Relaxed structures: Pt3Zn3Al2

One point defect at a time was put into Pt3Zn3Al2: Pt-on-Al antisite (13-fold site); Zn vacancy (next to 3 Al, 6 Pt and 4 Zn); Pt vacancy (site 2 of 3). The perfect cell has 32 atoms. Its lattice was held, and the atoms relaxed.

Pt3Zn3Al2 (Pm), relaxed in r2SCAN:
{"group": "Pm", "cell": {"a": 5.327, "b": 4.085, "c": 5.33, "beta": 98.45}, "sites": [["Al", "1a", 0.1228, 0, 0.6673], ["Al", "1b", 0.3823, 0.5, 0.3737], ["Pt", "1a", 0.1463, 0, 0.1862], ["Pt", "1a", 0.6255, 0, 0.5789], ["Pt", "1b", 0.35, 0.5, 0.8596], ["Zn", "1a", 0.6336, 0, 0.0833], ["Zn", "1b", 0.8604, 0.5, 0.8774], ["Zn", "1b", 0.8791, 0.5, 0.3737]]}

Pt3Zn3Al2 (Pm), relaxed in PBEsol:
{"group": "Pm", "cell": {"a": 5.297, "b": 4.077, "c": 5.307, "beta": 97.86}, "sites": [["Al", "1a", 0.1212, 0, 0.6695], ["Al", "1b", 0.383, 0.5, 0.373], ["Pt", "1a", 0.1474, 0, 0.1864], ["Pt", "1a", 0.6225, 0, 0.578], ["Pt", "1b", 0.3511, 0.5, 0.8616], ["Zn", "1a", 0.6358, 0, 0.0824], ["Zn", "1b", 0.8595, 0.5, 0.8764], ["Zn", "1b", 0.8794, 0.5, 0.3727]]}

A neutral Pt-on-Al antisite (13-fold site) in Pt3Zn3Al2 (Pm), 32-atom cell, relaxed in r2SCAN:
32
Lattice="4.8959 4.0846 -4.9466 4.8959 -4.0846 -4.9466 -5.7396 -4.0846 -5.6738" pbc="T T T"
Al 1.081 -6.228 -12.41
Al 1.081 -1.941 -12.41
Pt 3.729 -2.08 -12.324
Al 6.338 -2.018 -12.088
Pt 0.131 -4.085 -11.345
Al 2.7 -4.085 -11.092
Zn 1.174 -6.199 -9.782
Zn 1.174 -1.971 -9.782
Zn 3.826 -1.966 -9.648
Zn 6.445 -2.041 -9.376
Zn -0.216 -4.085 -8.682
Zn -0.21 0 -8.639
Pt 2.395 -4.085 -8.499
Zn 5.082 0 -8.279
Pt 2.386 0 -8.187
Pt 7.688 0 -8.034
Pt -1.167 -2.005 -7.377
Al 1.442 -2.066 -7.141
Pt 4.062 -2.039 -6.948
Pt 4.062 2.039 -6.948
Pt -2.393 -4.085 -6.003
Pt 0.476 -4.085 -6.01
Pt 0.487 0 -5.952
Al 2.999 -4.085 -5.755
Al 3.107 0 -5.726
Zn -1.07 -2.119 -4.702
Zn 1.549 -2.044 -4.429
Zn 4.262 -2.048 -4.313
Zn 4.262 2.048 -4.313
Zn 0.179 0 -3.344
Pt 2.87 0 -3.185
Pt 0.642 0 -0.676

A neutral Pt-on-Al antisite (13-fold site) in Pt3Zn3Al2 (Pm), 32-atom cell, relaxed in PBEsol:
32
Lattice="4.9037 4.0772 -4.9482 4.9037 -4.0772 -4.9482 -5.6893 -4.0772 -5.6169" pbc="T T T"
Al 1.133 -6.215 -12.36
Al 1.133 -1.94 -12.36
Pt 3.769 -2.07 -12.278
Al 6.371 -2.014 -12.069
Pt 0.189 -4.077 -11.299
Al 2.76 -4.077 -11.038
Zn 1.223 -6.192 -9.746
Zn 1.223 -1.963 -9.746
Zn 3.865 -1.966 -9.616
Zn 6.472 -2.036 -9.37
Zn -0.177 -4.077 -8.652
Zn -0.174 0 -8.599
Pt 2.425 -4.077 -8.453
Zn 5.1 0 -8.277
Pt 2.418 0 -8.155
Pt 7.701 0 -8.021
Pt -1.135 -2.007 -7.33
Al 1.467 -2.063 -7.12
Pt 4.086 -2.037 -6.939
Pt 4.086 2.037 -6.939
Pt -2.337 -4.077 -5.953
Pt 0.499 -4.077 -5.996
Pt 0.522 0 -5.939
Al 3.024 -4.077 -5.733
Al 3.144 0 -5.704
Zn -1.038 -2.111 -4.668
Zn 1.568 -2.041 -4.422
Zn 4.271 -2.048 -4.312
Zn 4.271 2.048 -4.312
Zn 0.191 0 -3.341
Pt 2.874 0 -3.17
Pt 0.656 0 -0.682

A neutral Zn vacancy (next to 3 Al, 6 Pt and 4 Zn) in Pt3Zn3Al2 (Pm), 32-atom cell, relaxed in r2SCAN:
31
Lattice="4.8959 4.0846 -4.9466 4.8959 -4.0846 -4.9466 -5.7396 -4.0846 -5.6738" pbc="T T T"
Pt 3.601 -2.044 -12.189
Al 6.296 -2.068 -12.149
Pt 0.089 -4.085 -11.321
Al 2.65 -4.085 -11.056
Zn -1.417 -6.248 -9.891
Zn -1.417 -1.921 -9.891
Zn 1.133 -6.227 -9.787
Zn 1.133 -1.943 -9.787
Zn 3.861 -2.052 -9.574
Zn 6.514 -2.049 -9.469
Zn -0.239 -4.085 -8.666
Pt 2.389 -4.085 -8.437
Pt 2.422 0 -8.435
Zn 5.079 0 -8.276
Pt 7.703 0 -8.056
Pt -1.295 -2.041 -7.242
Al 1.4 -2.016 -7.203
Pt 4.017 -2.039 -6.858
Pt 4.017 2.039 -6.858
Al 6.749 -2.044 -6.82
Al 6.749 2.044 -6.82
Pt -4.835 -4.085 -6.407
Al -2.247 -4.085 -6.11
Pt 0.508 -4.085 -6.017
Pt 0.48 0 -6.021
Al 3.067 -4.085 -5.729
Al 3.073 0 -5.725
Zn -1.035 -2.033 -4.627
Zn 1.618 -2.036 -4.523
Zn 0.181 0 -3.335
Pt 2.84 0 -3.14

A neutral Zn vacancy (next to 3 Al, 6 Pt and 4 Zn) in Pt3Zn3Al2 (Pm), 32-atom cell, relaxed in PBEsol:
31
Lattice="4.9037 4.0772 -4.9482 4.9037 -4.0772 -4.9482 -5.6893 -4.0772 -5.6169" pbc="T T T"
Al 6.315 -2.069 -12.139
Pt 3.647 -2.041 -12.147
Pt 0.144 -4.077 -11.272
Al 2.709 -4.077 -11.005
Zn -1.35 -6.25 -9.828
Zn 1.196 -6.202 -9.765
Zn 1.196 -1.953 -9.765
Zn -1.35 -1.905 -9.828
Zn 3.902 -2.049 -9.539
Zn 6.546 -2.045 -9.47
Zn -0.203 -4.077 -8.633
Pt 2.419 -4.077 -8.389
Pt 2.454 0 -8.392
Zn 5.101 0 -8.274
Pt 7.719 0 -8.043
Pt -1.256 -2.037 -7.199
Al 1.412 -2.009 -7.191
Pt 4.037 -2.035 -6.847
Al 6.742 -2.041 -6.835
Pt 4.037 2.035 -6.847
Al 6.742 2.041 -6.835
Pt -4.785 -4.077 -6.347
Al -2.197 -4.077 -6.055
Pt 0.533 -4.077 -5.999
Pt 0.51 0 -5.993
Al 3.091 -4.077 -5.712
Al 3.108 0 -5.697
Zn -1.002 -2.029 -4.591
Zn 1.643 -2.032 -4.522
Zn 0.193 0 -3.325
Pt 2.842 0 -3.119

A neutral Pt vacancy (site 2 of 3) in Pt3Zn3Al2 (Pm), 32-atom cell, relaxed in r2SCAN:
31
Lattice="4.8959 4.0846 -4.9466 4.8959 -4.0846 -4.9466 -5.7396 -4.0846 -5.6738" pbc="T T T"
Pt 3.548 -2.004 -12.197
Al 6.239 -2.063 -12.146
Pt 0.106 -4.085 -11.293
Al 2.728 -4.085 -11.063
Zn -1.413 -6.164 -9.917
Zn -1.413 -2.005 -9.917
Zn 1.219 -6.159 -9.834
Zn 1.219 -2.01 -9.834
Zn 3.891 -1.985 -9.582
Zn 6.528 -1.964 -9.47
Zn -0.252 -4.085 -8.666
Pt 2.438 -4.085 -8.496
Zn -0.199 0 -8.487
Pt 2.39 0 -8.267
Zn 5.095 0 -8.248
Pt 7.743 0 -8.023
Pt -1.348 -2.08 -7.25
Al 1.343 -2.022 -7.2
Pt 4.017 -2.055 -6.856
Pt 4.017 2.055 -6.856
Al 6.7 -2.057 -6.839
Al 6.7 2.057 -6.839
Pt -4.85 -4.085 -6.363
Al -2.299 -4.085 -6.067
Pt 0.508 -4.085 -6.05
Al 3.101 0 -5.75
Al 3.065 -4.085 -5.734
Zn -1.005 -2.1 -4.636
Zn 1.632 -2.121 -4.523
Zn 0.157 0 -3.367
Pt 2.723 0 -3.275

A neutral Pt vacancy (site 2 of 3) in Pt3Zn3Al2 (Pm), 32-atom cell, relaxed in PBEsol:
31
Lattice="4.9037 4.0772 -4.9482 4.9037 -4.0772 -4.9482 -5.6893 -4.0772 -5.6169" pbc="T T T"
Pt 3.604 -1.998 -12.165
Al 6.267 -2.078 -12.111
Pt 0.174 -4.077 -11.241
Al 2.81 -4.077 -11.008
Zn -1.357 -6.156 -9.865
Zn -1.357 -1.998 -9.865
Zn 1.265 -6.148 -9.789
Zn 1.265 -2.006 -9.789
Zn 3.927 -1.987 -9.556
Zn 6.552 -1.965 -9.46
Zn -0.217 -4.077 -8.634
Zn -0.157 0 -8.463
Pt 2.45 -4.077 -8.438
Pt 2.434 0 -8.25
Zn 5.119 0 -8.246
Pt 7.756 0 -8.006
Pt -1.3 -2.079 -7.217
Al 1.363 -1.999 -7.163
Pt 4.039 -2.05 -6.855
Pt 4.039 2.05 -6.855
Al 6.704 -2.053 -6.844
Al 6.704 2.053 -6.844
Pt -4.804 -4.077 -6.315
Al -2.25 -4.077 -6.022
Pt 0.533 -4.077 -6.032
Al 3.088 -4.077 -5.716
Al 3.132 0 -5.725
Zn -0.977 -2.09 -4.607
Zn 1.648 -2.112 -4.511
Zn 0.166 0 -3.375
Pt 2.732 0 -3.247
